Relaxed structures: SrSiAs2

The outermost plane of As on both faces of a (110) film of SrSiAs2 was replaced by P, Sb or Bi. The film has 16 atoms in its cell. They relaxed, at the in-plane lattice that an earlier step gave it.

A (110) film of SrSiAs2, about 10 Å thick (on the ordered crystal's own axes), relaxed in PBEsol (VASP):
16
Lattice="6.3746 0 0 -1.5515 6.1829 0 0 0 21.3778" pbc="T T F"
As 1.546 3.038 6.287
Sr 1.407 6.159 6.88
As 4.535 5.073 7.266
Si -0.387 3.211 7.368
As 5.225 1.893 9.087
Sr 2.377 3.034 9.367
Si 4.779 6.022 9.415
As 0.67 5.575 9.833
As 3.858 5.575 11.545
Sr 5.565 3.034 12.011
Si 1.591 6.022 11.963
As 2.037 1.893 12.291
Si 2.8 3.211 14.01
As 1.348 5.073 14.112
Sr 4.595 6.159 14.498
As 4.734 3.038 15.091

A (110) film of SrSiAs2, about 10 Å thick (on the ordered crystal's own axes), with P for the outermost As, relaxed in PBEsol (VASP):
16
Lattice="6.3746 0 0 -1.5515 6.1829 0 0 0 21.8045" pbc="T T F"
P 1.511 3.064 6.635
Sr 1.394 6.142 7.105
As 4.553 5.073 7.474
Si -0.35 3.226 7.617
As 5.212 1.881 9.289
Sr 2.384 3.035 9.586
Si 4.782 6.021 9.622
As 0.667 5.563 10.059
As 3.854 5.563 11.746
Sr 5.571 3.035 12.219
Si 1.595 6.021 12.182
As 2.025 1.881 12.516
Si 2.837 3.226 14.188
As 1.366 5.073 14.331
Sr 4.581 6.142 14.7
P 4.698 3.064 15.169

A (110) film of SrSiAs2, about 10 Å thick (on the ordered crystal's own axes), with Sb for the outermost As, relaxed in PBEsol (VASP):
16
Lattice="6.3746 0 0 -1.5515 6.1829 0 0 0 21.8045" pbc="T T F"
Sb 1.555 2.973 6.193
Sr 1.478 6.164 7.07
Si -0.475 3.193 7.527
As 4.501 5.084 7.502
As 5.26 1.928 9.337
Sr 2.359 3.023 9.544
Si 4.783 6.033 9.649
As 0.691 5.608 10.016
As 3.878 5.608 11.789
Si 1.596 6.033 12.156
Sr 5.546 3.023 12.26
As 2.073 1.928 12.467
Si 2.712 3.193 14.277
As 1.314 5.084 14.302
Sr 4.665 6.164 14.735
Sb 4.743 2.973 15.611

A (110) film of SrSiAs2, about 10 Å thick (on the ordered crystal's own axes), with Bi for the outermost As, relaxed in PBEsol (VASP):
16
Lattice="6.3746 0 0 -1.5515 6.1829 0 0 0 21.8045" pbc="T T F"
Bi 1.613 2.988 6.092
Sr 3.068 0 7.119
Si -0.486 3.174 7.473
As 4.503 5.076 7.483
As 5.254 1.936 9.314
Sr 2.338 3.021 9.562
Si 4.754 6.03 9.635
As 0.66 5.598 10.031
As 3.847 5.598 11.773
Sr 5.525 3.021 12.243
Si 1.567 6.03 12.169
As 2.067 1.936 12.491
Si 2.702 3.174 14.331
As 1.315 5.076 14.321
Sr 6.255 0 14.685
Bi 4.8 2.988 15.712
